Hexagonal LaCdSi from first principles

This crystal was modelled from LaZnSi (P63/mmc) by replacing Zn by Cd.

Method
Our DFT code relaxed the cell in PBEsol, with our DFT code's soft PAW datasets, plane waves to 420 eV, Gaussian smearing of 0.1 eV. A copy was also relaxed with the hybrid HSE06 (our DFT code), the machine-learned potential PET-OMat-S and r2SCAN (our DFT code).

Computing times, on virtual CPUs of a shared AMD EPYC server
Method | k-points | One run
PBEsol (our DFT code) | 10×10×4 | 60 s on 1 CPU
MVS (VASP) | 10×10×4 | not given
r2SCAN (our DFT code) | 10×10×4 | 21 s on 1 CPU
HSE06 (our DFT code) | 8×8×3 | 27 s on 4 CPUs
PET-OMat-S | n/a | under 1 s on 1 CPU
One run is the wall time to compute the 6-atom cell from scratch, at fixed geometry with those k-points, plus any analysis of its bands, orbitals and charges, which differs between methods.

HSE06 tends to make a metal's bands too wide and its moments too large, so a GGA is often nearer to measurement. The density of states is a broadened average over interpolated bands, and can be 20% or more from the value at the Fermi level itself.

Structure
Hexagonal, P63/mmc (No. 194), with a = 4.421 Å, c = 8.532 Å
Si 2d (2/3, 1/3, 1/4)
Cd 2c (1/3, 2/3, 1/4)
La 2a (0, 0, 0)

Properties
Property | Method and value
Formation energy (eV/atom) | PBEsol gives −0.517, HSE06 gives −0.559, PET-OMat-S gives −0.464, r2SCAN gives −0.562
Volume per atom (Å³) | PBEsol gives 24.07, HSE06 gives 25.00, PET-OMat-S gives 24.99, r2SCAN gives 25.12
Bulk modulus (GPa) | PBEsol gives 74, HSE06 gives 71, PET-OMat-S gives 61, r2SCAN gives 71
Density of states at E_F (states/eV per atom) | PBEsol gives 0.83, HSE06 gives 0.59, r2SCAN gives 0.70
Shear modulus (GPa) | PBEsol gives 46, HSE06 gives 48, PET-OMat-S gives 36, r2SCAN gives 47
Debye temperature from elasticity (K) | PBEsol gives 307, HSE06 gives 312, PET-OMat-S gives 271, r2SCAN gives 312

It has no band gap in PBEsol, and the states at the Fermi level are mainly La d. It has none in HSE06 either. LDA in the program GPAW has no result, as it didn't converge within the allowed steps.

Stability
At 0 K, PBEsol finds no imaginary vibration at the zone centre.